Orthorhombic Sc4TaP5 from first principles

This crystal was modelled from Sc4TaN5 (Immm) by replacing N by P.

We optimised the atoms and lattice with plane-wave r2SCAN in VASP, keeping the symmetry. For comparison we relaxed it with PBEsol (VASP), the machine-learned potential MACE-MPA-0 and vdW-DF2 (VASP).

Computing times, on virtual CPUs of a shared Intel Xeon server
Method | k-points | One run
r2SCAN (VASP) | 10×10×10 | 5.9 min on 8 CPUs
PBEsol (VASP) | 10×10×10 | 3.7 min on 4 CPUs
vdW-DF2 (VASP) | 10×10×10 | 4.1 min on 12 CPUs
MACE-MPA-0 | n/a | under 1 s on 1 CPU
One run is the wall time to compute the 10-atom cell from scratch, at fixed geometry with those k-points, plus any analysis of its bands, orbitals and charges, which differs between methods.

The formation energy's elemental references include orthorhombic P. vdW-DF2 is the second nonlocal van der Waals functional, made for molecules. The density of states is a broadened average over interpolated bands, and can be 20% or more from the value at the Fermi level itself.

data_Sc4TaP5
_symmetry_space_group_name_H-M 'Immm'
_symmetry_Int_Tables_number 71
_cell_length_a 3.706
_cell_length_b 5.226
_cell_length_c 18.613
_cell_angle_alpha 90
_cell_angle_beta 90
_cell_angle_gamma 90
loop_
_atom_site_label
_atom_site_fract_x
_atom_site_fract_y
_atom_site_fract_z
P1 0 0.5 0
P2 0.5 0 0.0955
P3 0 0.5 0.2002
Sc1 0 0 0.1976
Sc2 0 0 0.4003
Ta1 0 0 0

At 0 K, MACE-MPA-0 finds no imaginary vibration in a supercell of 80 atoms.

Property | Method and value
Formation energy (eV/atom) | r2SCAN gives −1.484, PBEsol gives −1.373, MACE-MPA-0 gives −1.340, vdW-DF2 gives −1.296
Volume per atom (Å³) | r2SCAN gives 18.02, PBEsol gives 17.40, MACE-MPA-0 gives 17.82, vdW-DF2 gives 19.15
Bulk modulus (GPa) | MACE-MPA-0 gives 113
Density of states within 0.4 eV of E_F (states/eV per atom) | r2SCAN gives 0.27, PBEsol gives 0.29, vdW-DF2 gives 0.33

It has no band gap in r2SCAN, and the states at the Fermi level are mainly Sc d and Ta d.